Relaxed structures: Bi2Ge3O9

In Bi2Ge3O9, one Bi atom in 4 was replaced by In or Te. All runs used one cell of 28 atoms, in which the atoms and the lattice relaxed.

Bi2Ge3O9 (P63/m), relaxed in vdW-DF3-opt1 (Quantum ESPRESSO):
{"group": "P6_3/m", "cell": {"a": 6.931, "c": 9.923}, "sites": [["Bi", "4f", "1/3", "2/3", 0.0334], ["Ge", "6h", 0.0753, 0.7808, 0.75], ["O", "6h", 0.0675, 0.7939, 0.25], ["O", "12i", 0.0721, 0.6443, 0.6019]]}

Bi2Ge3O9 (P63/m), relaxed in r2SCAN+rVV10+SOC (our DFT code):
{"group": "P6_3/m", "cell": {"a": 6.979, "c": 9.775}, "sites": [["Bi", "4f", "1/3", "2/3", 0.0308], ["Ge", "6h", 0.0774, 0.7847, 0.75], ["O", "6h", 0.0687, 0.8005, 0.25], ["O", "12i", 0.08, 0.6513, 0.6012]]}

Bi2Ge3O9 (P63/m), relaxed in HSE06+D3(BJ) (our DFT code):
{"group": "P6_3/m", "cell": {"a": 6.955, "c": 9.801}, "sites": [["Bi", "4f", "1/3", "2/3", 0.0285], ["Ge", "6h", 0.0755, 0.7832, 0.75], ["O", "6h", 0.067, 0.7998, 0.25], ["O", "12i", 0.08, 0.6513, 0.6019]]}

Bi2Ge3O9 (P63/m), relaxed in LDA (SIESTA):
{"group": "P6_3/m", "cell": {"a": 6.829, "c": 9.909}, "sites": [["Bi", "4f", "1/3", "2/3", 0.0423], ["Ge", "6h", 0.0813, 0.7809, 0.75], ["O", "6h", 0.073, 0.7909, 0.25], ["O", "12i", 0.0694, 0.6371, 0.6014]]}

In substituting for Bi in Bi2Ge3O9 (P63/m), 1 in 4, relaxed in r2SCAN+D3(BJ) (our DFT code):
{"group": "P3", "cell": {"a": 6.804, "c": 10.08}, "sites": [["Bi", "1b", "1/3", "2/3", 0.4728], ["Bi", "1c", "2/3", "1/3", 0.5285], ["Bi", "1c", "2/3", "1/3", 0.9743], ["Ge", "3d", 0.0699, 0.7744, 0.7516], ["Ge", "3d", 0.292, 0.057, 0.2485], ["In", "1b", "1/3", "2/3", 0.0151], ["O", "3d", 0.0511, 0.7834, 0.2468], ["O", "3d", 0.0656, 0.6449, 0.9], ["O", "3d", 0.072, 0.6412, 0.6057], ["O", "3d", 0.2737, 0.0628, 0.7486], ["O", "3d", 0.4255, 0.0683, 0.3966], ["O", "3d", 0.4287, 0.0419, 0.1052]]}

In substituting for Bi in Bi2Ge3O9 (P63/m), 1 in 4, relaxed in rVV10 (our DFT code):
{"group": "P3", "cell": {"a": 6.883, "c": 10.344}, "sites": [["Bi", "1b", "1/3", "2/3", 0.4744], ["Bi", "1c", "2/3", "1/3", 0.5259], ["Bi", "1c", "2/3", "1/3", 0.9755], ["Ge", "3d", 0.0663, 0.7711, 0.752], ["Ge", "3d", 0.2901, 0.0504, 0.2482], ["In", "1b", "1/3", "2/3", 0.0141], ["O", "3d", 0.0459, 0.776, 0.2478], ["O", "3d", 0.0593, 0.6377, 0.8991], ["O", "3d", 0.0646, 0.6362, 0.6064], ["O", "3d", 0.2769, 0.0603, 0.7499], ["O", "3d", 0.4239, 0.0595, 0.3955], ["O", "3d", 0.4239, 0.034, 0.1043]]}

In substituting for Bi in Bi2Ge3O9 (P63/m), 1 in 4, relaxed in vdW-DF3-opt1 (Quantum ESPRESSO):
{"group": "P3", "cell": {"a": 6.788, "c": 10.187}, "sites": [["Bi", "1b", "1/3", "2/3", 0.4707], ["Bi", "1c", "2/3", "1/3", 0.5296], ["Bi", "1c", "2/3", "1/3", 0.9732], ["Ge", "3d", 0.0686, 0.7723, 0.7517], ["Ge", "3d", 0.2912, 0.0526, 0.2484], ["In", "1b", "1/3", "2/3", 0.0162], ["O", "3d", 0.0477, 0.777, 0.248], ["O", "3d", 0.0608, 0.6389, 0.8993], ["O", "3d", 0.0657, 0.6368, 0.6058], ["O", "3d", 0.2778, 0.0622, 0.7496], ["O", "3d", 0.4242, 0.0608, 0.3962], ["O", "3d", 0.4245, 0.0345, 0.1044]]}

In substituting for Bi in Bi2Ge3O9 (P63/m), 1 in 4, relaxed in r2SCAN+rVV10+SOC (our DFT code):
{"group": "P3", "cell": {"a": 6.812, "c": 10.029}, "sites": [["Bi", "1b", "1/3", "2/3", 0.4723], ["Bi", "1c", "2/3", "1/3", 0.5296], ["Bi", "1c", "2/3", "1/3", 0.9735], ["Ge", "3d", 0.0712, 0.7759, 0.7515], ["Ge", "3d", 0.2925, 0.0595, 0.2486], ["In", "1b", "1/3", "2/3", 0.016], ["O", "3d", 0.0533, 0.7849, 0.2462], ["O", "3d", 0.0673, 0.6474, 0.9009], ["O", "3d", 0.0735, 0.6418, 0.6051], ["O", "3d", 0.274, 0.0641, 0.7478], ["O", "3d", 0.4253, 0.0704, 0.3976], ["O", "3d", 0.4304, 0.0441, 0.1052]]}

In substituting for Bi in Bi2Ge3O9 (P63/m), 1 in 4, relaxed in HSE06+D3(BJ) (our DFT code):
{"group": "P3", "cell": {"a": 6.792, "c": 10.056}, "sites": [["Bi", "1b", "1/3", "2/3", 0.4751], ["Bi", "1c", "2/3", "1/3", 0.5262], ["Bi", "1c", "2/3", "1/3", 0.9764], ["Ge", "3d", 0.0685, 0.7739, 0.7517], ["Ge", "3d", 0.2915, 0.0563, 0.2484], ["In", "1b", "1/3", "2/3", 0.0123], ["O", "3d", 0.0504, 0.784, 0.2467], ["O", "3d", 0.0653, 0.6457, 0.9002], ["O", "3d", 0.0726, 0.6414, 0.606], ["O", "3d", 0.2724, 0.0617, 0.7485], ["O", "3d", 0.4257, 0.0691, 0.3964], ["O", "3d", 0.4293, 0.0431, 0.1054]]}

In substituting for Bi in Bi2Ge3O9 (P63/m), 1 in 4, relaxed in LDA (SIESTA):
{"group": "P3", "cell": {"a": 6.706, "c": 10.178}, "sites": [["Bi", "1b", "1/3", "2/3", 0.4627], ["Bi", "1c", "2/3", "1/3", 0.5377], ["Bi", "1c", "2/3", "1/3", 0.9666], ["Ge", "3d", 0.0753, 0.7736, 0.7513], ["Ge", "3d", 0.2953, 0.0567, 0.2486], ["In", "1b", "1/3", "2/3", 0.0223], ["O", "3d", 0.0517, 0.7734, 0.2487], ["O", "3d", 0.0621, 0.6347, 0.8992], ["O", "3d", 0.065, 0.631, 0.6053], ["O", "3d", 0.2862, 0.0686, 0.7495], ["O", "3d", 0.4275, 0.0597, 0.3971], ["O", "3d", 0.4278, 0.0319, 0.104]]}

Te substituting for Bi in Bi2Ge3O9 (P63/m), 1 in 4, relaxed in r2SCAN+D3(BJ) (our DFT code):
{"group": "P3", "cell": {"a": 7.016, "c": 9.756}, "sites": [["Bi", "1b", "1/3", "2/3", 0.4629], ["Bi", "1c", "2/3", "1/3", 0.5286], ["Bi", "1c", "2/3", "1/3", 0.9739], ["Ge", "3d", 0.0837, 0.7909, 0.7482], ["Ge", "3d", 0.2896, 0.0722, 0.2498], ["O", "3d", 0.0647, 0.7985, 0.2514], ["O", "3d", 0.0838, 0.6557, 0.6006], ["O", "3d", 0.1012, 0.6609, 0.9008], ["O", "3d", 0.2697, 0.0753, 0.7592], ["O", "3d", 0.4237, 0.077, 0.0988], ["O", "3d", 0.4293, 0.0772, 0.3978], ["Te", "1b", "1/3", "2/3", 0.0147]]}

Te substituting for Bi in Bi2Ge3O9 (P63/m), 1 in 4, relaxed in rVV10 (our DFT code):
{"group": "P3", "cell": {"a": 7.072, "c": 9.984}, "sites": [["Bi", "1b", "1/3", "2/3", 0.4617], ["Bi", "1c", "2/3", "1/3", 0.5299], ["Bi", "1c", "2/3", "1/3", 0.9727], ["Ge", "3d", 0.0836, 0.7892, 0.7481], ["Ge", "3d", 0.2907, 0.07, 0.2492], ["O", "3d", 0.0634, 0.7921, 0.2499], ["O", "3d", 0.077, 0.6483, 0.6012], ["O", "3d", 0.0948, 0.6565, 0.9021], ["O", "3d", 0.2767, 0.0765, 0.7601], ["O", "3d", 0.4238, 0.0687, 0.0987], ["O", "3d", 0.4277, 0.0705, 0.3976], ["Te", "1b", "1/3", "2/3", 0.0148]]}

Te substituting for Bi in Bi2Ge3O9 (P63/m), 1 in 4, relaxed in vdW-DF3-opt1 (Quantum ESPRESSO):
{"group": "P3", "cell": {"a": 6.961, "c": 9.845}, "sites": [["Bi", "1b", "1/3", "2/3", 0.459], ["Bi", "1c", "2/3", "1/3", 0.533], ["Bi", "1c", "2/3", "1/3", 0.9694], ["Ge", "3d", 0.0832, 0.788, 0.7486], ["Ge", "3d", 0.2912, 0.0693, 0.2491], ["O", "3d", 0.0628, 0.7909, 0.2497], ["O", "3d", 0.0762, 0.6473, 0.6015], ["O", "3d", 0.0922, 0.6544, 0.9019], ["O", "3d", 0.2766, 0.0757, 0.7597], ["O", "3d", 0.4233, 0.0658, 0.098], ["O", "3d", 0.4276, 0.0693, 0.3979], ["Te", "1b", "1/3", "2/3", 0.0193]]}

Te substituting for Bi in Bi2Ge3O9 (P63/m), 1 in 4, relaxed in r2SCAN+rVV10+SOC (our DFT code):
{"group": "P3", "cell": {"a": 7.02, "c": 9.705}, "sites": [["Bi", "1b", "1/3", "2/3", 0.4614], ["Bi", "1c", "2/3", "1/3", 0.5294], ["Bi", "1c", "2/3", "1/3", 0.9719], ["Ge", "3d", 0.0846, 0.792, 0.7488], ["Ge", "3d", 0.2894, 0.0716, 0.2489], ["O", "3d", 0.064, 0.798, 0.2494], ["O", "3d", 0.0841, 0.6558, 0.6013], ["O", "3d", 0.1032, 0.6634, 0.9018], ["O", "3d", 0.2693, 0.0758, 0.7609], ["O", "3d", 0.4242, 0.0734, 0.0977], ["O", "3d", 0.428, 0.0775, 0.3984], ["Te", "1b", "1/3", "2/3", 0.0159]]}

Te substituting for Bi in Bi2Ge3O9 (P63/m), 1 in 4, relaxed in HSE06+D3(BJ) (our DFT code):
{"group": "P3", "cell": {"a": 7.011, "c": 9.727}, "sites": [["Bi", "1b", "1/3", "2/3", 0.4651], ["Bi", "1c", "2/3", "1/3", 0.5269], ["Bi", "1c", "2/3", "1/3", 0.9754], ["Ge", "3d", 0.0836, 0.7911, 0.7483], ["Ge", "3d", 0.2892, 0.0726, 0.2498], ["O", "3d", 0.0649, 0.8, 0.2517], ["O", "3d", 0.0857, 0.6577, 0.6004], ["O", "3d", 0.1036, 0.6632, 0.9009], ["O", "3d", 0.2681, 0.0749, 0.7584], ["O", "3d", 0.4235, 0.0793, 0.0988], ["O", "3d", 0.4295, 0.0793, 0.3977], ["Te", "1b", "1/3", "2/3", 0.0145]]}
